Crystal record: LaSc3InN5 (Imm2)

LaSc3InN5 was built from YSc3InN5 (Imm2; itself made from ScN by substitution) by replacing Y by La.

We optimised the atoms and lattice with plane-wave HSE06 in our DFT code, keeping the symmetry. For comparison we relaxed it with r2SCAN (our DFT code) and the machine-learned potential PET-OMAD-S.

Computing times, on virtual CPUs of a shared AMD EPYC server
Method | k-points | One run
HSE06 (our DFT code) | 8×8×8 | 2 min on 8 CPUs
r2SCAN (our DFT code) | 8×8×8 | 2.6 min on 1 CPU
r2SCAN+rVV10 (VASP) | 8×8×8 | not given
MGGAC (VASP) | 8×8×8 | not given
DD-r2SCANH+SOC (our DFT code) | 5×5×5 | 3.5 min on 8 CPUs
PET-OMAD-S | n/a | under 1 s on 1 CPU
One run is the wall time to compute the 10-atom cell from scratch, at fixed geometry with those k-points, plus any analysis of its bands, orbitals and charges, which differs between methods. One run of DD-r2SCANH+SOC (our DFT code) leaves out the run for its permittivity.

A machine-learned potential finds that this structure, once disturbed, distorts and gains at least 45 meV per atom.

Property | HSE06 | r2SCAN | PET-OMAD-S
Band gap (eV) | 1.06 | 0.51 | n/a
Formation energy (eV/atom) | −1.348 | −1.484 | −1.347
Volume per atom (Å³) | 13.08 | 13.21 | 12.80
Harmonic-mean electron mass (m_e) | n/a | 0.494 | n/a
Harmonic-mean hole mass (m_e) | n/a | 0.56 | n/a
Highest TO phonon at Γ (cm⁻¹) | n/a | n/a | 582

In HSE06 the gap is direct. PBEsol in our DFT code disagrees on the band gap, giving 0.08 eV. Local-orbital optB88-vdW in the program CP2K disagrees on the band gap, giving 0.19 eV.

At 0 K, PBEsol in our DFT code finds it unstable against strain.

data_LaSc3InN5
_symmetry_space_group_name_H-M 'Imm2'
_symmetry_Int_Tables_number 44
_cell_length_a 3.32
_cell_length_b 4.585
_cell_length_c 17.184
_cell_angle_alpha 90
_cell_angle_beta 90
_cell_angle_gamma 90
loop_
_atom_site_label
_atom_site_fract_x
_atom_site_fract_y
_atom_site_fract_z
N1 0.5 0 0.4847
N2 0.5 0 0.0767
N3 0 0.5 0.2157
N4 0.5 0 0.3042
N5 0 0.5 0.3956
Sc1 0 0 0.9914
Sc2 0 0 0.8085
Sc3 0 0 0.4024
La1 0 0 0.6036
In1 0 0 0.2173